Computed properties of CsVCl6 (R-3)

This crystal was modelled from RbNbCl6 (R-3) by replacing Nb by V, then replacing Rb by Cs.

Our DFT code relaxed the cell in r2SCAN, with our DFT code's soft PAW datasets, plane waves to 500 eV, Gaussian smearing of 0.02 eV. That geometry also served for the hybrid HSE06 (our DFT code). A copy was also relaxed with PBEsol (our DFT code) and the machine-learned potential PET-OMAD-S.

Computing times, on virtual CPUs of a shared AMD EPYC server
Method | k-points | One run
r2SCAN (our DFT code) | 5×5×5 | 37 s on 1 CPU
PBEsol (our DFT code) | 5×5×5 | 22 s on 1 CPU
rSCAN (GPAW) | 5×5×5 | not given
DD-PBE0 (VASP) | 3×3×3 | not given
HSE06 (our DFT code) | 3×3×3 | 38 s on 1 CPU
PET-OMAD-S | n/a | under 1 s on 1 CPU
One run is the wall time to compute the 8-atom cell from scratch, at fixed geometry with those k-points, plus any analysis of its bands, orbitals and charges, which differs between methods. One run of DD-PBE0 (VASP) leaves out the run for its permittivity.

{"space_group": "R-3 (No. 148, hexagonal axes)", "abc_angstrom": [9.38, 9.38, 8.837], "angles": [90, 90, 120], "sites": [["Cl", "18f", 0.2164, 0.0472, 0.3517], ["Cs", "3a", 0, 0, 0], ["V", "3b", 0, 0, 0.5]]}

V has 6 Cl at 2.27 Å.

Band gap (eV): r2SCAN gives 1.17, HSE06 gives 2.05, PBEsol gives 0.98
Formation energy (eV/atom): r2SCAN gives −1.514, PBEsol gives −1.343, PET-OMAD-S gives −1.322
Volume per atom (Å³): r2SCAN gives 28.06, PBEsol gives 26.73, PET-OMAD-S gives 26.47
Bulk modulus (GPa): PBEsol gives 11, PET-OMAD-S gives 10
Shear modulus (GPa): PBEsol gives 5, PET-OMAD-S gives 5
Debye temperature from elasticity (K): PBEsol gives 139, PET-OMAD-S gives 148
Highest TO phonon at Γ (cm⁻¹): r2SCAN gives 345, PBEsol gives 342, PET-OMAD-S gives 342

In r2SCAN the valence edge is mainly Cl p; the conduction edge is mainly V d. BEEF-vdW in the program VASP disagrees on the volume per atom, giving 31.07 Å³. AM05 in the program Quantum ESPRESSO disagrees on the volume per atom, giving 30.77 Å³.

At 0 K, r2SCAN finds no imaginary vibration at the zone centre.